Relaxed structures: Ca2ZnSi2O7

In Ca2ZnSi2O7, one Zn atom in 4 was replaced by Al or Bi. All runs used one cell of 48 atoms, in which the atoms and the lattice relaxed.

Ca2ZnSi2O7 (P-421m), relaxed in r2SCAN (VASP):
{"group": "P-42_1m", "cell": {"a": 7.824, "c": 4.999}, "sites": [["Ca", "4e", 0.1676, 0.6676, 0.4964], ["O", "2c", 0, 0.5, 0.8177], ["O", "4e", 0.1413, 0.3587, 0.2544], ["O", "8f", 0.082, 0.1856, 0.78], ["Si", "4e", 0.1408, 0.3592, 0.9344], ["Zn", "2a", 0, 0, 0]]}

Ca2ZnSi2O7 (P-421m), relaxed in PBEsol (VASP):
{"group": "P-42_1m", "cell": {"a": 7.807, "c": 4.989}, "sites": [["Ca", "4e", 0.168, 0.668, 0.4967], ["O", "2c", 0, 0.5, 0.8146], ["O", "4e", 0.1416, 0.3584, 0.2571], ["O", "8f", 0.0827, 0.1841, 0.7771], ["Si", "4e", 0.1415, 0.3585, 0.9347], ["Zn", "2a", 0, 0, 0]]}

Al substituting for Zn in Ca2ZnSi2O7 (P-421m), 1 in 4, relaxed in r2SCAN (VASP):
{"group": "I-4", "cell": {"a": 11.041, "c": 10.008}, "sites": [["Al", "2a", 0, 0, 0], ["Ca", "8g", 0.0817, 0.743, 0.2605], ["Ca", "8g", 0.0874, 0.7486, 0.7479], ["O", "8g", 0.0359, 0.1291, 0.9051], ["O", "8g", 0.0501, 0.3649, 0.3985], ["O", "8g", 0.0517, 0.3622, 0.8852], ["O", "8g", 0.0655, 0.1314, 0.3909], ["O", "8g", 0.1045, 0.2549, 0.1302], ["O", "8g", 0.1165, 0.2451, 0.6321], ["O", "8g", 0.236, 0.756, 0.0887], ["Si", "8g", 0.1041, 0.2483, 0.9707], ["Si", "8g", 0.1151, 0.2501, 0.4719], ["Zn", "2b", 0, 0, 0.5], ["Zn", "4f", 0, 0.5, 0.5083]]}

Al substituting for Zn in Ca2ZnSi2O7 (P-421m), 1 in 4, relaxed in PBEsol (VASP):
{"group": "I-4", "cell": {"a": 11.017, "c": 9.987}, "sites": [["Al", "2a", 0, 0, 0], ["Ca", "8g", 0.0817, 0.7422, 0.2615], ["Ca", "8g", 0.0875, 0.7478, 0.7474], ["O", "8g", 0.0321, 0.1307, 0.9041], ["O", "8g", 0.0491, 0.3651, 0.3979], ["O", "8g", 0.0519, 0.3639, 0.8824], ["O", "8g", 0.0659, 0.1307, 0.3894], ["O", "8g", 0.1033, 0.2568, 0.1315], ["O", "8g", 0.1175, 0.2447, 0.6339], ["O", "8g", 0.2347, 0.7566, 0.0899], ["Si", "8g", 0.1028, 0.2493, 0.9708], ["Si", "8g", 0.1151, 0.2499, 0.4724], ["Zn", "2b", 0, 0, 0.5], ["Zn", "4f", 0, 0.5, 0.5085]]}

Bi substituting for Zn in Ca2ZnSi2O7 (P-421m), 1 in 4, spin-polarized, relaxed in r2SCAN (VASP):
{"group": "I-4", "cell": {"a": 11.343, "c": 10.031}, "sites": [["Bi", "2a", 0, 0, 0], ["Ca", "8g", 0.0704, 0.7246, 0.7615], ["Ca", "8g", 0.088, 0.7374, 0.2486], ["O", "8g", 0.0036, 0.1551, 0.4162], ["O", "8g", 0.0645, 0.3773, 0.8978], ["O", "8g", 0.067, 0.3716, 0.3842], ["O", "8g", 0.0964, 0.1517, 0.8929], ["O", "8g", 0.1026, 0.2782, 0.629], ["O", "8g", 0.1245, 0.2634, 0.1306], ["O", "8g", 0.2089, 0.7722, 0.5841], ["Si", "8g", 0.0959, 0.2521, 0.4717], ["Si", "8g", 0.1357, 0.2704, 0.9719], ["Zn", "2b", 0, 0, 0.5], ["Zn", "4f", 0, 0.5, 0.0135]]}

Bi substituting for Zn in Ca2ZnSi2O7 (P-421m), 1 in 4, spin-polarized, relaxed in PBEsol (VASP):
{"group": "I-4", "cell": {"a": 11.314, "c": 10.02}, "sites": [["Bi", "2a", 0, 0, 0], ["Ca", "8g", 0.0718, 0.7228, 0.7612], ["Ca", "8g", 0.0856, 0.7358, 0.2475], ["O", "8g", 0.0004, 0.1552, 0.4158], ["O", "8g", 0.0632, 0.3757, 0.8971], ["O", "8g", 0.0664, 0.3722, 0.3832], ["O", "8g", 0.1005, 0.2801, 0.6305], ["O", "8g", 0.1008, 0.1487, 0.8934], ["O", "8g", 0.125, 0.2636, 0.1328], ["O", "8g", 0.2063, 0.7737, 0.5836], ["Si", "8g", 0.0943, 0.2519, 0.4725], ["Si", "8g", 0.1368, 0.2696, 0.9731], ["Zn", "2b", 0, 0, 0.5], ["Zn", "4f", 0, 0.5, 0.0123]]}
